Trigonal Ba2NiB6O12 from first principles

The starting structure is that of Ba2MnB6O12 (R-3), with Mn replaced by Ni.

Method
VASP relaxed the atoms and the lattice in PBE+U, with PBE PAW potentials (B, O, Ni_pv, Ba_sv_GW), a 520 eV cutoff, Gaussian smearing of 0.05 eV, U = 6.2 eV on Ni d and 4×4×4 k-points along the computed cell's own vectors. r2SCAN was run once at that geometry, with no U, from the same starting spins. The spins are collinear and spin–orbit coupling is left out, so no moment has an orbital part. An atom's moment is the part within a sphere round it, so the atoms' moments needn't add up to the cell's. In a test, such moments on V to Ni lay typically 0.2 to 0.4 μB from measured ordered moments.

Computing times, on virtual CPUs of a shared Intel Xeon server
Method | k-points | Work | Runs | Total CPU time
PBE+U (VASP) | 4×4×4 | 1 cell of 21 atoms, relaxed | 2 | 20 min
r2SCAN (VASP) | 4×4×4 | 1 cell of 21 atoms, fixed geometry | 1 | 30 min
A total includes any relaxation, mostly from another method's geometry, and further runs for band edges, spin states, other properties or references, whose cells and meshes can differ.

The PBE+U formation energy is against the pure elements, each relaxed by the same method but with no U on Ni. It includes the fitted corrections of Wang et al. (2021) that the Materials Project uses: −0.687 eV for each O and −2.541 eV for each Ni. In a test on known compounds, such values lay typically 0.05 eV per atom from measured enthalpies, and over 0.18 in one case of ten. It doesn't show whether the crystal is stable against other compounds.

Structure
The crystal is trigonal (R-3). Its 21-atom cell in extended XYZ format, in Å:
21
Lattice="3.559 2.0548 5.626 -3.559 2.0548 5.626 0 -4.1095 5.626" pbc="T T T"
B 1.001 -1.034 9.946
B 0.395 1.384 9.946
B -1.396 -0.35 9.946
B -1.001 1.034 6.932
B -0.395 -1.384 6.932
B 1.396 0.35 6.932
O 1.884 -2.031 9.916
O 0.817 2.647 9.916
O -2.701 -0.616 9.916
O -1.884 2.031 6.962
O -0.817 -2.647 6.962
O 2.701 0.616 6.962
O 1.345 0.332 9.947
O -0.96 0.999 9.947
O -0.385 -1.331 9.947
O -1.345 -0.332 6.931
O 0.96 -0.999 6.931
O 0.385 1.331 6.931
Ni 0 0 0
Ba 0 0 3.522
Ba 0 0 13.356

Spin moments in μB, in the same order of atoms:
PBE+U: 0.00 0.00 0.00 0.00 0.00 0.00 0.02 0.02 0.02 0.02 0.02 0.02 0.00 0.00 0.00 0.00 0.00 0.00 1.82 0.00 0.00
r2SCAN: 0.00 0.00 0.00 0.00 0.00 0.00 0.03 0.03 0.03 0.03 0.03 0.03 0.00 0.00 0.00 0.00 0.00 0.00 1.73 0.00 0.00

Results
Property | Method and value
Net spin moment of the 21-atom cell | PBE+U gives 2.00 μB, r2SCAN gives 2.00 μB
Formation energy | PBE+U gives −2.876 eV/atom
Volume | PBE+U gives 11.75 Å³ per atom

In PBE+U the state given has parallel spins, and a gap at the computed k-points. Its spins started with sizes of 3 μB on Ni. The crystal was relaxed from a start with parallel spins. No other order was tried, so the true one is left open. The relaxation kept the symmetry of the atoms and their starting spins. Any distortions of under 0.02 Å were then averaged out.